Relaxed structures: Mn2SSe

Hydrostatic pressure was applied to Mn2SSe. The atoms and the lattice relaxed at each pressure.

Mn2SSe (P-6m2), spin-polarized, relaxed in PBEsol (Quantum ESPRESSO):
{"group": "P-6m2", "cell": {"a": 3.527, "c": 5.95}, "sites": [["Mn", "2g", 0, 0, 0.2661], ["S", "1f", "2/3", "1/3", 0.5], ["Se", "1c", "1/3", "2/3", 0]]}

Mn2SSe (P-6m2), at 5 GPa, spin-polarized, relaxed in PBEsol (Quantum ESPRESSO):
{"group": "P-6m2", "cell": {"a": 3.337, "c": 5.812}, "sites": [["Mn", "2g", 0, 0, 0.2709], ["S", "1f", "2/3", "1/3", 0.5], ["Se", "1c", "1/3", "2/3", 0]]}

Mn2SSe (P-6m2), at 10 GPa, spin-polarized, relaxed in PBEsol (Quantum ESPRESSO):
{"group": "P-6m2", "cell": {"a": 3.249, "c": 5.74}, "sites": [["Mn", "2g", 0, 0, 0.2731], ["S", "1f", "2/3", "1/3", 0.5], ["Se", "1c", "1/3", "2/3", 0]]}

Mn2SSe (P-6m2), at 15 GPa, spin-polarized, relaxed in PBEsol (Quantum ESPRESSO):
{"group": "P-6m2", "cell": {"a": 3.199, "c": 5.695}, "sites": [["Mn", "2g", 0, 0, 0.2261], ["S", "1e", "2/3", "1/3", 0], ["Se", "1d", "1/3", "2/3", 0.5]]}

Mn2SSe (P-6m2), at 20 GPa, spin-polarized, relaxed in PBEsol (Quantum ESPRESSO):
{"group": "P-6m2", "cell": {"a": 3.161, "c": 5.663}, "sites": [["Mn", "2g", 0, 0, 0.2745], ["S", "1f", "2/3", "1/3", 0.5], ["Se", "1c", "1/3", "2/3", 0]]}
